Relaxed structures: MoAs

A uniaxial stress strained MoAs along [010]. Positive strain is tensile. The atoms and the rest of the lattice relaxed, so that the only stress is the imposed one.

MoAs (Pnma), relaxed in r2SCAN+rVV10:
{"group": "Pnma", "cell": {"a": 6.023, "b": 3.368, "c": 6.359}, "sites": [["As", "4c", 0.1882, 0.25, 0.4305], ["Mo", "4c", 0.0143, 0.25, 0.8177]]}

MoAs (Pnma), relaxed in HSEsol:
{"group": "Pnma", "cell": {"a": 5.953, "b": 3.311, "c": 6.317}, "sites": [["As", "4c", 0.1856, 0.25, 0.432], ["Mo", "4c", 0.0139, 0.25, 0.8175]]}

MoAs (Pnma), -0.75% uniaxial strain along [010], relaxed in r2SCAN:
{"group": "Pnma", "cell": {"a": 6.052, "b": 3.355, "c": 6.385}, "sites": [["As", "4c", 0.1893, 0.25, 0.4309], ["Mo", "4c", 0.0137, 0.25, 0.8172]]}

MoAs (Pnma), -0.75% uniaxial strain along [010], relaxed in PBEsol:
{"group": "Pnma", "cell": {"a": 5.984, "b": 3.304, "c": 6.393}, "sites": [["As", "4c", 0.1869, 0.25, 0.4336], ["Mo", "4c", 0.0129, 0.25, 0.8155]]}

MoAs (Pnma), -0.75% uniaxial strain along [010], relaxed in r2SCAN+rVV10:
{"group": "Pnma", "cell": {"a": 6.037, "b": 3.343, "c": 6.369}, "sites": [["As", "4c", 0.1884, 0.25, 0.4312], ["Mo", "4c", 0.014, 0.25, 0.8174]]}

MoAs (Pnma), -0.75% uniaxial strain along [010], relaxed in HSE06:
{"group": "Pnma", "cell": {"a": 6.015, "b": 3.312, "c": 6.355}, "sites": [["As", "4c", 0.1865, 0.25, 0.4322], ["Mo", "4c", 0.0137, 0.25, 0.8177]]}

MoAs (Pnma), -0.75% uniaxial strain along [010], relaxed in HSEsol:
{"group": "Pnma", "cell": {"a": 5.967, "b": 3.286, "c": 6.327}, "sites": [["As", "4c", 0.1859, 0.25, 0.4328], ["Mo", "4c", 0.0135, 0.25, 0.8173]]}

MoAs (Pnma), +0.75% uniaxial strain along [010], relaxed in r2SCAN:
{"group": "Pnma", "cell": {"a": 6.025, "b": 3.406, "c": 6.362}, "sites": [["As", "4c", 0.1889, 0.25, 0.4294], ["Mo", "4c", 0.0145, 0.25, 0.8178]]}

MoAs (Pnma), +0.75% uniaxial strain along [010], relaxed in PBEsol:
{"group": "Pnma", "cell": {"a": 5.955, "b": 3.354, "c": 6.372}, "sites": [["As", "4c", 0.1864, 0.25, 0.4319], ["Mo", "4c", 0.0136, 0.25, 0.8161]]}

MoAs (Pnma), +0.75% uniaxial strain along [010], relaxed in r2SCAN+rVV10:
{"group": "Pnma", "cell": {"a": 6.009, "b": 3.394, "c": 6.348}, "sites": [["As", "4c", 0.1881, 0.25, 0.4297], ["Mo", "4c", 0.0147, 0.25, 0.8179]]}

MoAs (Pnma), +0.75% uniaxial strain along [010], relaxed in HSE06:
{"group": "Pnma", "cell": {"a": 5.987, "b": 3.362, "c": 6.335}, "sites": [["As", "4c", 0.1861, 0.25, 0.4307], ["Mo", "4c", 0.0144, 0.25, 0.8182]]}

MoAs (Pnma), +0.75% uniaxial strain along [010], relaxed in HSEsol:
{"group": "Pnma", "cell": {"a": 5.941, "b": 3.335, "c": 6.306}, "sites": [["As", "4c", 0.1854, 0.25, 0.4312], ["Mo", "4c", 0.0142, 0.25, 0.8177]]}

MoAs (Pnma), +1.5% uniaxial strain along [010], relaxed in r2SCAN:
{"group": "Pnma", "cell": {"a": 6.012, "b": 3.431, "c": 6.351}, "sites": [["As", "4c", 0.1888, 0.25, 0.4286], ["Mo", "4c", 0.0148, 0.25, 0.818]]}

MoAs (Pnma), +1.5% uniaxial strain along [010], relaxed in PBEsol:
{"group": "Pnma", "cell": {"a": 5.94, "b": 3.379, "c": 6.361}, "sites": [["As", "4c", 0.1862, 0.25, 0.4312], ["Mo", "4c", 0.014, 0.25, 0.8163]]}

MoAs (Pnma), +1.5% uniaxial strain along [010], relaxed in r2SCAN+rVV10:
{"group": "Pnma", "cell": {"a": 5.995, "b": 3.419, "c": 6.337}, "sites": [["As", "4c", 0.1879, 0.25, 0.429], ["Mo", "4c", 0.015, 0.25, 0.8181]]}

MoAs (Pnma), +1.5% uniaxial strain along [010], relaxed in HSE06:
{"group": "Pnma", "cell": {"a": 5.974, "b": 3.387, "c": 6.325}, "sites": [["As", "4c", 0.1859, 0.25, 0.43], ["Mo", "4c", 0.0147, 0.25, 0.8183]]}

MoAs (Pnma), +1.5% uniaxial strain along [010], relaxed in HSEsol:
{"group": "Pnma", "cell": {"a": 5.928, "b": 3.36, "c": 6.296}, "sites": [["As", "4c", 0.1852, 0.25, 0.4305], ["Mo", "4c", 0.0145, 0.25, 0.8179]]}

MoAs (Pnma), +1.5% uniaxial strain along [010], other dimensions held, relaxed in r2SCAN:
{"group": "Pnma", "cell": {"a": 6.039, "b": 3.431, "c": 6.373}, "sites": [["As", "4c", 0.1897, 0.25, 0.4287], ["Mo", "4c", 0.0146, 0.25, 0.818]]}

MoAs (Pnma), +1.5% uniaxial strain along [010], other dimensions held, relaxed in PBEsol:
{"group": "Pnma", "cell": {"a": 5.969, "b": 3.379, "c": 6.383}, "sites": [["As", "4c", 0.1871, 0.25, 0.4312], ["Mo", "4c", 0.0138, 0.25, 0.8163]]}

MoAs (Pnma), +1.5% uniaxial strain along [010], other dimensions held, relaxed in r2SCAN+rVV10:
{"group": "Pnma", "cell": {"a": 6.023, "b": 3.419, "c": 6.358}, "sites": [["As", "4c", 0.1888, 0.25, 0.429], ["Mo", "4c", 0.0148, 0.25, 0.8182]]}

MoAs (Pnma), +1.5% uniaxial strain along [010], other dimensions held, relaxed in HSE06:
{"group": "Pnma", "cell": {"a": 6.001, "b": 3.387, "c": 6.345}, "sites": [["As", "4c", 0.1866, 0.25, 0.4301], ["Mo", "4c", 0.0145, 0.25, 0.8184]]}

MoAs (Pnma), +1.5% uniaxial strain along [010], other dimensions held, relaxed in HSEsol:
{"group": "Pnma", "cell": {"a": 5.953, "b": 3.36, "c": 6.317}, "sites": [["As", "4c", 0.1859, 0.25, 0.4306], ["Mo", "4c", 0.0144, 0.25, 0.8179]]}
